Computed properties of AgMgN (P63/mmc)

AgMgN was derived from AgZnN (P63mc; itself made from LiZnSb by substitution) by replacing Zn by Mg.

Method
Our DFT code relaxed the cell in PBEsol, with our DFT code's soft PAW datasets, plane waves to 420 eV, Gaussian smearing of 0.1 eV. A copy was also relaxed with the machine-learned potential PET-OMat-S, r2SCAN (our DFT code) and PBE (VASP).

Computing times, on virtual CPUs of a shared Intel Xeon (Granite Rapids) server
Method | k-points | One run
PBEsol (our DFT code) | 14×14×5 | 47 s on 1 CPU
PBE (VASP) | 14×14×5 | not given
r2SCAN (our DFT code) | 14×14×5 | 77 s on 1 CPU
PET-OMat-S | n/a | under 1 s on 1 CPU
One run is the wall time to compute the 6-atom cell from scratch, at fixed geometry with those k-points, plus any analysis of its bands, orbitals and charges, which differs between methods.

A machine-learned potential finds that this structure, once disturbed, distorts and gains at least 313 meV per atom. The density of states is a broadened average over interpolated bands, and can be 20% or more from the value at the Fermi level itself. The orbitals' densities at the program's own Fermi level add up to more than the PBEsol density of states. Two such values in three are over 10% too low, and some by half.

Properties
Method | Formation energy (eV/atom) | Volume per atom (Å³) | Density of states at E_F (states/eV per atom) | Highest phonon at Γ (cm⁻¹)
PBEsol | 0.230 | 13.91 | 0.16 | 583
PET-OMat-S | 0.185 | 14.62 | n/a | 581
r2SCAN | n/a | 14.21 | 0.14 | n/a
PBE | 0.210 | 14.66 | 0.17 | n/a

It has no band gap in PBEsol. Local-orbital PBE+D3(BJ) in the program CP2K has no result, as it failed a test of convergence.

Stability
At 0 K, PBEsol finds it unstable, with imaginary vibration at the zone centre (down to 141i cm⁻¹). In PBEsol it is unstable against its elements.

Structure
The crystal is hexagonal (P63/mmc). Its primitive cell in extended XYZ format, in Å:
6
Lattice="3.4953 0 0 -1.7477 3.027 0 0 0 7.8883" pbc="T T T"
N 0 2.018 3.5
N 1.748 1.009 7.444
Mg 1.748 1.009 3.5
Mg 0 2.018 7.444
Ag 0 0 1.528
Ag 0 0 5.472